Relaxed structures: CrFeTe2

Films of CrFeTe2 with (10-10) faces were cut to different thicknesses. Each has the bulk's composition, and bare surfaces. The in-plane lattice was held at the bulk's, and all atoms relaxed.

The (10-10) surface of CrFeTe2 (P-3m1), 3.5 Å film, spin-polarized, relaxed in PBEsol (GPAW):
4
Lattice="4.0008 0 0 0 5.3285 0 0 0 15.3125" pbc="T T F"
Te 0 3.89 6.5
Cr 2 0 7.656
Fe 2 2.664 7.656
Te 0 1.439 8.813

The (10-10) surface of CrFeTe2 (P-3m1), 6.9 Å film, spin-polarized, relaxed in PBEsol (GPAW):
8
Lattice="4.0008 0 0 0 5.3285 0 0 0 18.7813" pbc="T T F"
Te 0 3.824 6.47
Cr 2 5.268 7.672
Fe 2 2.72 7.77
Te 0 1.382 8.71
Te 2 3.947 10.071
Fe 0 2.608 11.011
Cr 0 0.061 11.109
Te 2 1.504 12.311

The (10-10) surface of CrFeTe2 (P-3m1), 10.4 Å film, spin-polarized, relaxed in PBEsol (GPAW):
12
Lattice="4.0008 0 0 0 5.3285 0 0 0 22.2501" pbc="T T F"
Te 0 3.852 6.507
Cr 2 5.29 7.729
Fe 2 2.744 7.753
Te 0 1.457 8.779
Te 2 3.869 10.017
Cr 0 0 11.125
Fe 0 2.664 11.125
Te 2 1.46 12.233
Te 0 3.871 13.471
Cr 2 0.038 14.521
Fe 2 2.585 14.497
Te 0 1.476 15.743

The (10-10) surface of CrFeTe2 (P-3m1), 13.9 Å film, spin-polarized, relaxed in PBEsol (GPAW):
16
Lattice="4.0008 0 0 0 5.3285 0 0 0 25.7188" pbc="T T F"
Te 0 3.842 6.52
Cr 2 5.286 7.735
Fe 2 2.737 7.771
Te 0 1.456 8.782
Te 2 3.855 10.019
Cr 0 0.006 11.106
Fe 0 2.667 11.149
Te 2 1.434 12.278
Te 0 3.895 13.441
Fe 2 2.661 14.57
Cr 2 5.322 14.613
Te 0 1.474 15.699
Te 2 3.872 16.936
Fe 0 2.592 17.948
Cr 0 0.043 17.983
Te 2 1.487 19.199
